Relaxed structures: Ta5NbC6

Biaxial strain was applied to Ta5NbC6 in the (001) plane. Positive strain is tensile. Indices refer to the conventional cell of the ordered crystal (Pmmm). On the cubic axes of the simpler crystal in which Nb and Ta aren't told apart, (001) is of the type {110}. The atoms and the rest of the lattice relaxed, so that the only stress is the imposed one.

Ta5NbC6 (Pmmm), -1.5% biaxial strain in the (001) plane, relaxed in PBEsol (Quantum ESPRESSO):
{"group": "Pmmm", "cell": {"a": 3.092, "b": 4.376, "c": 9.505}, "sites": [["C", "1d", 0.5, 0, 0.5], ["C", "1e", 0, 0.5, 0], ["C", "2r", 0, 0.5, 0.331], ["C", "2s", 0.5, 0, 0.1676], ["Nb", "1h", 0.5, 0.5, 0.5], ["Ta", "1a", 0, 0, 0], ["Ta", "2q", 0, 0, 0.3349], ["Ta", "2t", 0.5, 0.5, 0.1656]]}

Ta5NbC6 (Pmmm), -0.75% biaxial strain in the (001) plane, relaxed in PBEsol (Quantum ESPRESSO):
{"group": "Pmmm", "cell": {"a": 3.116, "b": 4.41, "c": 9.462}, "sites": [["C", "1d", 0.5, 0, 0.5], ["C", "1e", 0, 0.5, 0], ["C", "2r", 0, 0.5, 0.3311], ["C", "2s", 0.5, 0, 0.1675], ["Nb", "1h", 0.5, 0.5, 0.5], ["Ta", "1a", 0, 0, 0], ["Ta", "2q", 0, 0, 0.3349], ["Ta", "2t", 0.5, 0.5, 0.1656]]}

Ta5NbC6 (Pmmm), +0.75% biaxial strain in the (001) plane, relaxed in PBEsol (Quantum ESPRESSO):
{"group": "Pmmm", "cell": {"a": 3.163, "b": 4.476, "c": 9.377}, "sites": [["C", "1d", 0.5, 0, 0.5], ["C", "1e", 0, 0.5, 0], ["C", "2r", 0, 0.5, 0.3312], ["C", "2s", 0.5, 0, 0.1674], ["Nb", "1h", 0.5, 0.5, 0.5], ["Ta", "1a", 0, 0, 0], ["Ta", "2q", 0, 0, 0.3348], ["Ta", "2t", 0.5, 0.5, 0.1658]]}

Ta5NbC6 (Pmmm), +1.5% biaxial strain in the (001) plane, relaxed in PBEsol (Quantum ESPRESSO):
{"group": "Pmmm", "cell": {"a": 3.186, "b": 4.509, "c": 9.336}, "sites": [["C", "1d", 0.5, 0, 0.5], ["C", "1e", 0, 0.5, 0], ["C", "2r", 0, 0.5, 0.3313], ["C", "2s", 0.5, 0, 0.1673], ["Nb", "1h", 0.5, 0.5, 0.5], ["Ta", "1a", 0, 0, 0], ["Ta", "2q", 0, 0, 0.3347], ["Ta", "2t", 0.5, 0.5, 0.166]]}

Ta5NbC6 (Pmmm), +1.5% biaxial strain in the (001) plane, other dimensions held, relaxed in PBEsol (Quantum ESPRESSO):
{"group": "Pmmm", "cell": {"a": 3.186, "b": 4.509, "c": 9.419}, "sites": [["C", "1d", 0.5, 0, 0.5], ["C", "1e", 0, 0.5, 0], ["C", "2r", 0, 0.5, 0.3311], ["C", "2s", 0.5, 0, 0.1674], ["Nb", "1h", 0.5, 0.5, 0.5], ["Ta", "1a", 0, 0, 0], ["Ta", "2q", 0, 0, 0.3348], ["Ta", "2t", 0.5, 0.5, 0.1659]]}
